Relaxed structures: Cu

The amount of Mn in Cu was varied, by putting it in place of one Cu atom in cells of 27, 16 and 8 atoms. In each cell the atoms and the lattice relaxed.

Cu (Fm-3m), relaxed in r2SCAN+rVV10 (VASP):
{"group": "Fm-3m", "cell": {"a": 3.567}, "sites": [["Cu", "4a", 0, 0, 0]]}

Mn substituting for Cu in Cu (Fm-3m), 3.7% Mn, spin-polarized, relaxed in r2SCAN (VASP):
{"group": "Fm-3m", "cell": {"a": 10.783}, "sites": [["Cu", "24e", 0, 0, 0.3333], ["Cu", "32f", 0.1667, 0.1667, 0.3333], ["Cu", "48h", 0, 0.1679, 0.1679], ["Mn", "4a", 0, 0, 0]]}

Mn substituting for Cu in Cu (Fm-3m), 3.7% Mn, spin-polarized, relaxed in PBEsol (VASP):
{"group": "Fm-3m", "cell": {"a": 10.73}, "sites": [["Cu", "24e", 0, 0, 0.3334], ["Cu", "32f", 0.1667, 0.1667, 0.3333], ["Cu", "48h", 0, 0.1674, 0.1674], ["Mn", "4a", 0, 0, 0]]}

Mn substituting for Cu in Cu (Fm-3m), 6.25% Mn, spin-polarized, relaxed in r2SCAN (VASP):
{"group": "Im-3m", "cell": {"a": 7.207}, "sites": [["Cu", "6b", 0, 0, 0.5], ["Cu", "24h", 0, 0.2518, 0.2518], ["Mn", "2a", 0, 0, 0]]}

Mn substituting for Cu in Cu (Fm-3m), 6.25% Mn, spin-polarized, relaxed in PBEsol (VASP):
{"group": "Im-3m", "cell": {"a": 7.165}, "sites": [["Cu", "6b", 0, 0, 0.5], ["Cu", "24h", 0, 0.2509, 0.2509], ["Mn", "2a", 0, 0, 0]]}

Mn substituting for Cu in Cu (Fm-3m), 12.5% Mn, spin-polarized, relaxed in r2SCAN (VASP):
{"group": "Fm-3m", "cell": {"a": 7.258}, "sites": [["Cu", "4b", 0, 0, 0.5], ["Cu", "24d", 0, 0.25, 0.25], ["Mn", "4a", 0, 0, 0]]}

Mn substituting for Cu in Cu (Fm-3m), 12.5% Mn, spin-polarized, relaxed in PBEsol (VASP):
{"group": "Fm-3m", "cell": {"a": 7.204}, "sites": [["Cu", "4b", 0, 0, 0.5], ["Cu", "24d", 0, 0.25, 0.25], ["Mn", "4a", 0, 0, 0]]}

Mn substituting for Cu in Cu (Fm-3m), 12.5% Mn, spin-polarized, relaxed in LDA (GPAW):
{"group": "Fm-3m", "cell": {"a": 7.115}, "sites": [["Cu", "4b", 0, 0, 0.5], ["Cu", "24d", 0, 0.25, 0.25], ["Mn", "4a", 0, 0, 0]]}

Mn substituting for Cu in Cu (Fm-3m), 12.5% Mn, spin-polarized, relaxed in r2SCAN+rVV10 (VASP):
{"group": "Fm-3m", "cell": {"a": 7.23}, "sites": [["Cu", "4b", 0, 0, 0.5], ["Cu", "24d", 0, 0.25, 0.25], ["Mn", "4a", 0, 0, 0]]}
